Relaxed structures: Hf2NbS3Te3

Biaxial strain was applied to Hf2NbS3Te3 in the (0001) plane. Positive strain is tensile. Indices refer to the conventional cell of the ordered crystal (P3m1). The atoms and the rest of the lattice relaxed, so that the only stress is the imposed one.

Hf2NbS3Te3 (P3m1), relaxed in rev-vdW-DF2 (VASP):
{"group": "P3m1", "cell": {"a": 3.652, "c": 19.066}, "sites": [["Hf", "1a", 0, 0, 0.0024], ["Hf", "1a", 0, 0, 0.6662], ["Nb", "1a", 0, 0, 0.341], ["S", "1b", "1/3", "2/3", 0.0782], ["S", "1b", "1/3", "2/3", 0.4122], ["S", "1c", "2/3", "1/3", 0.9266], ["Te", "1b", "1/3", "2/3", 0.7663], ["Te", "1c", "2/3", "1/3", 0.2414], ["Te", "1c", "2/3", "1/3", 0.5658]]}

Hf2NbS3Te3 (P3m1), -1% biaxial strain in the (0001) plane, relaxed in r2SCAN+D3(BJ) (VASP):
{"group": "P3m1", "cell": {"a": 3.644, "c": 19.23}, "sites": [["Hf", "1a", 0, 0, 0.0022], ["Hf", "1a", 0, 0, 0.666], ["Nb", "1a", 0, 0, 0.3411], ["S", "1b", "1/3", "2/3", 0.0765], ["S", "1b", "1/3", "2/3", 0.4112], ["S", "1c", "2/3", "1/3", 0.928], ["Te", "1b", "1/3", "2/3", 0.7641], ["Te", "1c", "2/3", "1/3", 0.2431], ["Te", "1c", "2/3", "1/3", 0.5679]]}

Hf2NbS3Te3 (P3m1), -1% biaxial strain in the (0001) plane, relaxed in rev-vdW-DF2 (VASP):
{"group": "P3m1", "cell": {"a": 3.616, "c": 19.143}, "sites": [["Hf", "1a", 0, 0, 0.0024], ["Hf", "1a", 0, 0, 0.6662], ["Nb", "1a", 0, 0, 0.3408], ["S", "1b", "1/3", "2/3", 0.0787], ["S", "1b", "1/3", "2/3", 0.4128], ["S", "1c", "2/3", "1/3", 0.926], ["Te", "1b", "1/3", "2/3", 0.767], ["Te", "1c", "2/3", "1/3", 0.2409], ["Te", "1c", "2/3", "1/3", 0.5653]]}

Hf2NbS3Te3 (P3m1), -2% biaxial strain in the (0001) plane, relaxed in r2SCAN+D3(BJ) (VASP):
{"group": "P3m1", "cell": {"a": 3.607, "c": 19.318}, "sites": [["Hf", "1a", 0, 0, 0.0022], ["Hf", "1a", 0, 0, 0.666], ["Nb", "1a", 0, 0, 0.3409], ["S", "1b", "1/3", "2/3", 0.077], ["S", "1b", "1/3", "2/3", 0.4117], ["S", "1c", "2/3", "1/3", 0.9274], ["Te", "1b", "1/3", "2/3", 0.7647], ["Te", "1c", "2/3", "1/3", 0.2428], ["Te", "1c", "2/3", "1/3", 0.5673]]}

Hf2NbS3Te3 (P3m1), -2% biaxial strain in the (0001) plane, relaxed in rev-vdW-DF2 (VASP):
{"group": "P3m1", "cell": {"a": 3.579, "c": 19.233}, "sites": [["Hf", "1a", 0, 0, 0.0024], ["Hf", "1a", 0, 0, 0.6663], ["Nb", "1a", 0, 0, 0.3406], ["S", "1b", "1/3", "2/3", 0.0792], ["S", "1b", "1/3", "2/3", 0.4132], ["S", "1c", "2/3", "1/3", 0.9254], ["Te", "1b", "1/3", "2/3", 0.7676], ["Te", "1c", "2/3", "1/3", 0.2405], ["Te", "1c", "2/3", "1/3", 0.5648]]}

Hf2NbS3Te3 (P3m1), -3% biaxial strain in the (0001) plane, relaxed in r2SCAN+D3(BJ) (VASP):
{"group": "P3m1", "cell": {"a": 3.57, "c": 19.401}, "sites": [["Hf", "1a", 0, 0, 0.0022], ["Hf", "1a", 0, 0, 0.666], ["Nb", "1a", 0, 0, 0.3408], ["S", "1b", "1/3", "2/3", 0.0776], ["S", "1b", "1/3", "2/3", 0.4122], ["S", "1c", "2/3", "1/3", 0.9269], ["Te", "1b", "1/3", "2/3", 0.7652], ["Te", "1c", "2/3", "1/3", 0.2424], ["Te", "1c", "2/3", "1/3", 0.5668]]}

Hf2NbS3Te3 (P3m1), -3% biaxial strain in the (0001) plane, relaxed in rev-vdW-DF2 (VASP):
{"group": "P3m1", "cell": {"a": 3.543, "c": 19.333}, "sites": [["Hf", "1a", 0, 0, 0.0024], ["Hf", "1a", 0, 0, 0.6663], ["Nb", "1a", 0, 0, 0.3403], ["S", "1b", "1/3", "2/3", 0.0797], ["S", "1b", "1/3", "2/3", 0.4136], ["S", "1c", "2/3", "1/3", 0.925], ["Te", "1b", "1/3", "2/3", 0.7683], ["Te", "1c", "2/3", "1/3", 0.24], ["Te", "1c", "2/3", "1/3", 0.5643]]}

Hf2NbS3Te3 (P3m1), -3% biaxial strain in the (0001) plane, other dimensions held, relaxed in r2SCAN+D3(BJ) (VASP):
{"group": "P3m1", "cell": {"a": 3.57, "c": 19.137}, "sites": [["Hf", "1a", 0, 0, 0.0023], ["Hf", "1a", 0, 0, 0.6663], ["Nb", "1a", 0, 0, 0.3405], ["S", "1b", "1/3", "2/3", 0.0786], ["S", "1b", "1/3", "2/3", 0.4128], ["S", "1c", "2/3", "1/3", 0.926], ["Te", "1b", "1/3", "2/3", 0.7666], ["Te", "1c", "2/3", "1/3", 0.241], ["Te", "1c", "2/3", "1/3", 0.5659]]}

Hf2NbS3Te3 (P3m1), -3% biaxial strain in the (0001) plane, other dimensions held, relaxed in rev-vdW-DF2 (VASP):
{"group": "P3m1", "cell": {"a": 3.543, "c": 19.057}, "sites": [["Hf", "1a", 0, 0, 0.0027], ["Hf", "1a", 0, 0, 0.6665], ["Nb", "1a", 0, 0, 0.3399], ["S", "1b", "1/3", "2/3", 0.081], ["S", "1b", "1/3", "2/3", 0.4141], ["S", "1c", "2/3", "1/3", 0.9243], ["Te", "1b", "1/3", "2/3", 0.7696], ["Te", "1c", "2/3", "1/3", 0.2385], ["Te", "1c", "2/3", "1/3", 0.5633]]}
